Relaxed structures: LiMg6MnO8

In LiMg6MnO8, every Mn atom was replaced by Cr or Ga. Each began in the structure of LiMg6MnO8, and the atoms and the lattice relaxed within its symmetry.

LiMg6CrO8 (P4/mmm), spin-polarized, relaxed in PBEsol:
{"group": "P4/mmm", "cell": {"a": 4.156, "c": 8.495}, "sites": [["Cr", "1a", 0, 0, 0], ["Li", "1b", 0, 0, 0.5], ["Mg", "1c", 0.5, 0.5, 0], ["Mg", "1d", 0.5, 0.5, 0.5], ["Mg", "4i", 0, 0.5, 0.263], ["O", "2e", 0, 0.5, 0.5], ["O", "2f", 0, 0.5, 0], ["O", "2g", 0, 0, 0.2289], ["O", "2h", 0.5, 0.5, 0.2459]]}

LiMg6GaO8 (P4/mmm), relaxed in PBEsol:
{"group": "P4/mmm", "cell": {"a": 4.193, "c": 8.421}, "sites": [["Ga", "1a", 0, 0, 0], ["Li", "1b", 0, 0, 0.5], ["Mg", "1c", 0.5, 0.5, 0], ["Mg", "1d", 0.5, 0.5, 0.5], ["Mg", "4i", 0, 0.5, 0.2614], ["O", "2e", 0, 0.5, 0.5], ["O", "2f", 0, 0.5, 0], ["O", "2g", 0, 0, 0.2263], ["O", "2h", 0.5, 0.5, 0.2467]]}
